Relaxed structures: GaNbO4

In GaNbO4, one Nb atom in 4 was replaced by Zr, Mo or Hf. All runs used one cell of 24 atoms, in which the atoms and the lattice relaxed.

Zr substituting for Nb in GaNbO4 (I-4), 1 in 4, spin-polarized, relaxed in r2SCAN (VASP):
{"group": "I-42m", "cell": {"a": 8.462, "c": 17.189}, "sites": [["Ga", "8i", 0.2449, 0.2449, 0.6276], ["Nb", "2b", 0, 0, 0.5], ["Nb", "4d", 0, 0.5, 0.25], ["O", "8i", 0.1245, 0.1245, 0.5622], ["O", "8i", 0.1293, 0.1293, 0.069], ["O", "16j", 0.1147, 0.3641, 0.6888], ["Zr", "2a", 0, 0, 0]]}

Zr substituting for Nb in GaNbO4 (I-4), 1 in 4, spin-polarized, relaxed in PBEsol (VASP):
{"group": "I-42m", "cell": {"a": 8.461, "c": 17.113}, "sites": [["Ga", "8i", 0.2454, 0.2454, 0.6274], ["Nb", "2b", 0, 0, 0.5], ["Nb", "4d", 0, 0.5, 0.25], ["O", "8i", 0.1241, 0.1241, 0.5626], ["O", "8i", 0.1301, 0.1301, 0.068], ["O", "16j", 0.1154, 0.3647, 0.6888], ["Zr", "2a", 0, 0, 0]]}

Mo substituting for Nb in GaNbO4 (I-4), 1 in 4, spin-polarized, relaxed in r2SCAN (VASP):
{"group": "I-4", "cell": {"a": 8.497, "c": 16.43}, "sites": [["Ga", "8g", 0.2473, 0.748, 0.8735], ["Mo", "2d", 0, 0.5, 0.75], ["Nb", "2a", 0, 0, 0], ["Nb", "2b", 0, 0, 0.5], ["Nb", "2c", 0, 0.5, 0.25], ["O", "8g", 0.1126, 0.8627, 0.9363], ["O", "8g", 0.1179, 0.1327, 0.5637], ["O", "8g", 0.12, 0.3737, 0.1842], ["O", "8g", 0.1331, 0.362, 0.7011]]}

Mo substituting for Nb in GaNbO4 (I-4), 1 in 4, spin-polarized, relaxed in PBEsol (VASP):
{"group": "I-4", "cell": {"a": 8.483, "c": 16.403}, "sites": [["Ga", "8g", 0.2473, 0.7477, 0.8734], ["Mo", "2d", 0, 0.5, 0.75], ["Nb", "2a", 0, 0, 0], ["Nb", "2b", 0, 0, 0.5], ["Nb", "2c", 0, 0.5, 0.25], ["O", "8g", 0.1132, 0.8633, 0.9362], ["O", "8g", 0.1169, 0.1335, 0.5638], ["O", "8g", 0.1209, 0.3745, 0.1842], ["O", "8g", 0.1342, 0.3623, 0.7018]]}

Hf substituting for Nb in GaNbO4 (I-4), 1 in 4, spin-polarized, relaxed in r2SCAN (VASP):
{"group": "I-42m", "cell": {"a": 8.457, "c": 17.13}, "sites": [["Ga", "8i", 0.2461, 0.2461, 0.627], ["Hf", "2a", 0, 0, 0], ["Nb", "2b", 0, 0, 0.5], ["Nb", "4d", 0, 0.5, 0.25], ["O", "8i", 0.1246, 0.1246, 0.5623], ["O", "8i", 0.1286, 0.1286, 0.0676], ["O", "16j", 0.1167, 0.366, 0.6886]]}

Hf substituting for Nb in GaNbO4 (I-4), 1 in 4, spin-polarized, relaxed in PBEsol (VASP):
{"group": "I-42m", "cell": {"a": 8.458, "c": 17.061}, "sites": [["Ga", "8i", 0.2465, 0.2465, 0.6268], ["Hf", "2a", 0, 0, 0], ["Nb", "2b", 0, 0, 0.5], ["Nb", "4d", 0, 0.5, 0.25], ["O", "8i", 0.1242, 0.1242, 0.5627], ["O", "8i", 0.1294, 0.1294, 0.0669], ["O", "16j", 0.1172, 0.3663, 0.6885]]}
